Relaxed structures: ZnTiO3

In ZnTiO3, one Ti atom in 8 was replaced by Ge or Se. All runs used one cell of 40 atoms, in which the atoms and the lattice relaxed.

Ge substituting for Ti in ZnTiO3 (R3c), 1 in 8, relaxed in r2SCAN (VASP):
{"group": "R3", "cell": {"a": 10.17, "c": 13.662}, "sites": [["Ge", "3a", 0, 0, 0.7857], ["O", "9b", 0.0198, 0.1713, 0.2145], ["O", "9b", 0.0216, 0.3521, 0.7131], ["O", "9b", 0.0239, 0.8534, 0.7188], ["O", "9b", 0.024, 0.6732, 0.2175], ["O", "9b", 0.1494, 0.4783, 0.2148], ["O", "9b", 0.1498, 0.6727, 0.7157], ["O", "9b", 0.1583, 0.0186, 0.8791], ["O", "9b", 0.1613, 0.1459, 0.3823], ["Ti", "3a", 0, 0, 0.2786], ["Ti", "9b", 0, 0.4999, 0.7799], ["Ti", "9b", 0.002, 0.5009, 0.2806], ["Zn", "3a", 0, 0, 0.0031], ["Zn", "3a", 0, 0, 0.4982], ["Zn", "9b", 0.0028, 0.5027, 0.5001], ["Zn", "9b", 0.1677, 0.8306, 0.3362]]}

Ge substituting for Ti in ZnTiO3 (R3c), 1 in 8, relaxed in PBEsol (VASP):
{"group": "R3", "cell": {"a": 10.147, "c": 13.643}, "sites": [["Ge", "3a", 0, 0, 0.7855], ["O", "9b", 0.0203, 0.1713, 0.2146], ["O", "9b", 0.0216, 0.3523, 0.713], ["O", "9b", 0.0241, 0.8527, 0.7189], ["O", "9b", 0.0242, 0.6729, 0.2175], ["O", "9b", 0.1493, 0.4782, 0.2148], ["O", "9b", 0.1498, 0.6727, 0.7158], ["O", "9b", 0.1586, 0.0181, 0.8793], ["O", "9b", 0.1613, 0.1455, 0.3824], ["Ti", "3a", 0, 0, 0.2786], ["Ti", "9b", 0, 0.5, 0.7798], ["Ti", "9b", 0.0021, 0.5007, 0.2804], ["Zn", "3a", 0, 0, 0.0026], ["Zn", "3a", 0, 0, 0.4984], ["Zn", "9b", 0.0015, 0.5024, 0.4999], ["Zn", "9b", 0.1673, 0.8306, 0.3364]]}

Se substituting for Ti in ZnTiO3 (R3c), 1 in 8, relaxed in r2SCAN (VASP):
{"group": "R3", "cell": {"a": 10.195, "c": 13.984}, "sites": [["O", "9b", 0.0144, 0.8528, 0.7105], ["O", "9b", 0.0201, 0.3459, 0.7211], ["O", "9b", 0.0206, 0.6689, 0.2158], ["O", "9b", 0.0255, 0.172, 0.2171], ["O", "9b", 0.1488, 0.6744, 0.7183], ["O", "9b", 0.1521, 0.4779, 0.2158], ["O", "9b", 0.162, 0.1446, 0.3822], ["O", "9b", 0.1695, 0.0059, 0.8938], ["Se", "3a", 0, 0, 0.7669], ["Ti", "3a", 0, 0, 0.2806], ["Ti", "9b", 0.1632, 0.3339, 0.6122], ["Ti", "9b", 0.1666, 0.8325, 0.1127], ["Zn", "3a", 0, 0, 0.4987], ["Zn", "3a", 0, 0, 0.993], ["Zn", "9b", 0.0052, 0.5, 0.9947], ["Zn", "9b", 0.1689, 0.8294, 0.8339]]}

Se substituting for Ti in ZnTiO3 (R3c), 1 in 8, relaxed in PBEsol (VASP):
{"group": "R3", "cell": {"a": 10.171, "c": 13.917}, "sites": [["O", "9b", 0.016, 0.8512, 0.7121], ["O", "9b", 0.0204, 0.3471, 0.72], ["O", "9b", 0.0214, 0.6694, 0.2161], ["O", "9b", 0.0254, 0.172, 0.2168], ["O", "9b", 0.1492, 0.674, 0.7178], ["O", "9b", 0.1517, 0.478, 0.2157], ["O", "9b", 0.1619, 0.1444, 0.3823], ["O", "9b", 0.1688, 0.0068, 0.8918], ["Se", "3a", 0, 0, 0.7708], ["Ti", "3a", 0, 0, 0.2804], ["Ti", "9b", 0, 0.4965, 0.2787], ["Ti", "9b", 0.1666, 0.8328, 0.1125], ["Zn", "3a", 0, 0, 0.499], ["Zn", "3a", 0, 0, 0.9943], ["Zn", "9b", 0.0044, 0.5003, 0.9955], ["Zn", "9b", 0.1684, 0.8286, 0.8334]]}
